Crystal record: Fe2PBr (R3m)

Fe2PBr was modelled from Cu2PBr (R3m; itself made from CdS by substitution) by replacing Cu by Fe.

We optimised the atoms and lattice with plane-wave PBE in VASP, keeping the symmetry. For comparison we relaxed it with the machine-learned potential SevenNet-l3i5.

Computing times, on virtual CPUs of a shared server
Method | k-points | One run
PBE (VASP) | 12×12×12 | 5 min on 2 CPUs
SevenNet-l3i5 | n/a | under 1 s on 1 CPU
One run is the wall time to compute the 4-atom cell from scratch, at fixed geometry with those k-points, plus any analysis of its bands, orbitals and charges, which differs between methods.

A machine-learned potential finds that this structure, once disturbed, distorts and gains at least 335 meV per atom. The density of states is a broadened average over interpolated bands, and can be 20% or more from the value at the Fermi level itself. The formation energy's elemental references include the Br2 molecule and orthorhombic P. The Fermi velocity is from interpolated bands, which at times puts it 10 to 20% too low. Bulk Fe2PBr was computed with parallel spins. At its relaxed geometry under PBE, the lower of two antiparallel starts ends within 15 meV per magnetic atom, so the true order is left open.

{"space_group": "R3m (No. 160, hexagonal axes)", "abc_angstrom": [3.612, 3.612, 19.532], "angles": [90, 90, 120], "sites": [["P", "3a", 0, 0, 0.3688], ["Fe", "3a", 0, 0, 0.0128], ["Fe", "3a", 0, 0, 0.4803], ["Br", "3a", 0, 0, 0.8881]]}

At 0 K, SevenNet-l3i5 finds it unstable, with imaginary vibration in a supercell of 32 atoms (down to 58i cm⁻¹). In PBE it is unstable against its elements.

Property | PBE | SevenNet-l3i5
Formation energy (eV/atom) | 0.097 | −0.026
Spin moment per atom (μB) | 0.81 | n/a
Volume per atom (Å³) | 18.39 | 17.00
Bulk modulus (GPa) | n/a | 62
Density of states at E_F (states/eV per atom) | 1.08 | n/a
Mean Fermi velocity (10⁵ m/s) | 1.3 | n/a

It has no band gap in PBE, and the states at the Fermi level are mainly Fe d.